Relaxed structures: ZrRhCuIn

Films of ZrRhCuIn with (110) faces were cut to different thicknesses. Each has the bulk's composition, and bare surfaces. The in-plane lattice was held at the bulk's, and all atoms relaxed.

ZrRhCuIn (F-43m), relaxed in r2SCAN+D3(BJ):
{"group": "F-43m", "cell": {"a": 6.415}, "sites": [["Cu", "4d", 0.25, 0.25, 0.75], ["In", "4b", 0, 0, 0.5], ["Rh", "4c", 0.25, 0.25, 0.25], ["Zr", "4a", 0, 0, 0]]}

The (110) surface of ZrRhCuIn (F-43m), 4.5 Å film, relaxed in r2SCAN:
8
Lattice="6.4502 0 0 0 4.561 0 0 0 15.2656" pbc="T T F"
In 6.401 2.28 6.331
Zr 3.232 2.28 6.535
Cu 1.613 0 6.581
Rh 4.88 0 6.784
Rh 1.655 2.28 8.482
Zr 0.006 0 8.731
Cu 4.838 2.28 8.684
In 3.176 0 8.934

The (110) surface of ZrRhCuIn (F-43m), 4.5 Å film, relaxed in PBEsol:
8
Lattice="6.4078 0 0 0 4.531 0 0 0 15.2656" pbc="T T F"
In 6.359 2.266 6.316
Zr 3.216 2.266 6.544
Cu 1.623 0 6.615
Rh 4.821 0 6.787
Rh 1.617 2.266 8.479
Zr 0.013 0 8.722
Cu 4.827 2.266 8.651
In 3.155 0 8.949

The (110) surface of ZrRhCuIn (F-43m), 4.5 Å film, relaxed in r2SCAN+D3(BJ):
8
Lattice="6.4154 0 0 0 4.5363 0 0 0 15.2656" pbc="T T F"
In 6.373 2.268 6.315
Zr 3.214 2.268 6.51
Cu 1.598 0 6.596
Rh 4.852 0 6.783
Rh 1.645 2.268 8.482
Cu 4.806 2.268 8.67
Zr 0.007 0 8.755
In 3.166 0 8.951

The (110) surface of ZrRhCuIn (F-43m), 6.8 Å film, relaxed in r2SCAN:
12
Lattice="6.4502 0 0 0 4.561 0 0 0 17.5312" pbc="T T F"
In 6.447 2.28 6.407
Cu 1.562 0 6.55
Zr 3.234 2.28 6.522
Rh 4.881 0 6.645
In 3.207 0 8.766
Zr 6.41 0 8.766
Rh 1.732 2.28 8.766
Cu 4.779 2.28 8.766
Rh 4.881 0 10.887
Cu 1.562 0 10.981
Zr 3.234 2.28 11.009
In 6.447 2.28 11.124

The (110) surface of ZrRhCuIn (F-43m), 6.8 Å film, relaxed in PBEsol:
12
Lattice="6.4078 0 0 0 4.531 0 0 0 17.5312" pbc="T T F"
In 6.406 2.266 6.42
Zr 3.217 2.266 6.539
Cu 1.555 0 6.568
Rh 4.842 0 6.652
In 3.184 0 8.766
Zr 6.37 0 8.766
Rh 1.708 2.266 8.766
Cu 4.756 2.266 8.766
Rh 4.842 0 10.879
Cu 1.555 0 10.963
Zr 3.217 2.266 10.993
In 6.406 2.266 11.111

The (110) surface of ZrRhCuIn (F-43m), 6.8 Å film, relaxed in r2SCAN+D3(BJ):
12
Lattice="6.4154 0 0 0 4.5363 0 0 0 17.5312" pbc="T T F"
In 0 2.268 6.396
Cu 1.552 0 6.55
Zr 3.217 2.268 6.517
Rh 4.853 0 6.64
In 3.192 0 8.766
Zr 6.379 0 8.766
Rh 1.71 2.268 8.766
Cu 4.759 2.268 8.766
Rh 4.853 0 10.892
Cu 1.552 0 10.981
Zr 3.217 2.268 11.014
In 0 2.268 11.135

The (110) surface of ZrRhCuIn (F-43m), 9.1 Å film, relaxed in r2SCAN:
16
Lattice="6.4502 0 0 0 4.561 0 0 0 19.7968" pbc="T T F"
In 6.427 2.28 6.359
Zr 3.258 2.28 6.479
Cu 1.612 0 6.641
Rh 4.857 0 6.676
Rh 1.656 2.28 8.638
Cu 4.802 2.28 8.686
In 3.221 0 8.847
Zr 6.418 0 8.772
In 6.446 2.28 10.95
Zr 3.193 2.28 11.025
Cu 1.577 0 11.111
Rh 4.881 0 11.158
Rh 1.632 2.28 13.12
Cu 4.837 2.28 13.156
Zr 0.033 0 13.318
In 3.202 0 13.438

The (110) surface of ZrRhCuIn (F-43m), 9.1 Å film, relaxed in PBEsol:
16
Lattice="6.4078 0 0 0 4.531 0 0 0 19.7968" pbc="T T F"
In 6.384 2.266 6.378
Zr 3.24 2.266 6.494
Cu 1.61 0 6.672
Rh 4.814 0 6.695
Rh 1.645 2.266 8.637
Cu 4.768 2.266 8.686
Zr 6.377 0 8.779
In 3.201 0 8.869
In 6.405 2.266 10.928
Zr 3.173 2.266 11.018
Cu 1.564 0 11.111
Rh 4.849 0 11.159
Rh 1.61 2.266 13.102
Cu 4.814 2.266 13.125
Zr 0.036 0 13.303
In 3.18 0 13.418

The (110) surface of ZrRhCuIn (F-43m), 9.1 Å film, relaxed in r2SCAN+D3(BJ):
16
Lattice="6.4154 0 0 0 4.5363 0 0 0 19.7968" pbc="T T F"
In 6.399 2.268 6.351
Zr 3.242 2.268 6.473
Cu 1.592 0 6.644
Rh 4.837 0 6.675
Rh 1.64 2.268 8.643
Cu 4.779 2.268 8.684
In 3.204 0 8.843
Zr 6.384 0 8.782
Zr 3.176 2.268 11.015
In 6.412 2.268 10.953
Cu 1.571 0 11.113
Rh 4.848 0 11.154
Rh 1.629 2.268 13.122
Cu 4.8 2.268 13.153
Zr 0.034 0 13.323
In 3.191 0 13.446

The (110) surface of ZrRhCuIn (F-43m), 11.3 Å film, relaxed in r2SCAN:
20
Lattice="6.4502 0 0 0 4.561 0 0 0 22.0624" pbc="T T F"
In 6.441 2.28 6.366
Zr 3.265 2.28 6.495
Cu 1.596 0 6.59
Rh 4.876 0 6.638
Rh 1.66 2.28 8.652
In 3.212 0 8.783
Zr 6.429 0 8.75
Cu 4.814 2.28 8.775
Cu 1.573 0 11.031
Rh 4.828 0 11.031
In 0.011 2.28 11.031
Zr 3.179 2.28 11.031
In 3.212 0 13.28
Zr 6.429 0 13.312
Cu 4.814 2.28 13.287
Rh 1.66 2.28 13.41
Rh 4.876 0 15.424
Cu 1.596 0 15.473
Zr 3.265 2.28 15.568
In 6.441 2.28 15.697

The (110) surface of ZrRhCuIn (F-43m), 11.3 Å film, relaxed in PBEsol:
20
Lattice="6.4078 0 0 0 4.531 0 0 0 22.0624" pbc="T T F"
In 6.398 2.266 6.394
Zr 3.246 2.266 6.526
Cu 1.593 0 6.623
Rh 4.833 0 6.661
Rh 1.645 2.266 8.666
In 3.19 0 8.807
Zr 6.388 0 8.761
Cu 4.785 2.266 8.787
Cu 1.555 0 11.031
Rh 4.806 0 11.031
In 0.015 2.266 11.031
Zr 3.16 2.266 11.031
In 3.19 0 13.255
Zr 6.388 0 13.301
Cu 4.785 2.266 13.276
Rh 1.645 2.266 13.397
Cu 1.593 0 15.439
Rh 4.833 0 15.401
Zr 3.246 2.266 15.537
In 6.398 2.266 15.668

The (110) surface of ZrRhCuIn (F-43m), 11.3 Å film, relaxed in r2SCAN+D3(BJ):
20
Lattice="6.4154 0 0 0 4.5363 0 0 0 22.0624" pbc="T T F"
In 6.412 2.268 6.367
Zr 3.249 2.268 6.494
Cu 1.585 0 6.6
Rh 4.851 0 6.64
Rh 1.646 2.268 8.663
In 3.196 0 8.787
Zr 6.395 0 8.76
Cu 4.786 2.268 8.78
Cu 1.565 0 11.031
Rh 4.799 0 11.031
In 0.01 2.268 11.031
Zr 3.162 2.268 11.031
In 3.196 0 13.275
Zr 6.395 0 13.303
Cu 4.786 2.268 13.283
Rh 1.646 2.268 13.4
Rh 4.851 0 15.422
Cu 1.585 0 15.462
Zr 3.249 2.268 15.569
In 6.412 2.268 15.695
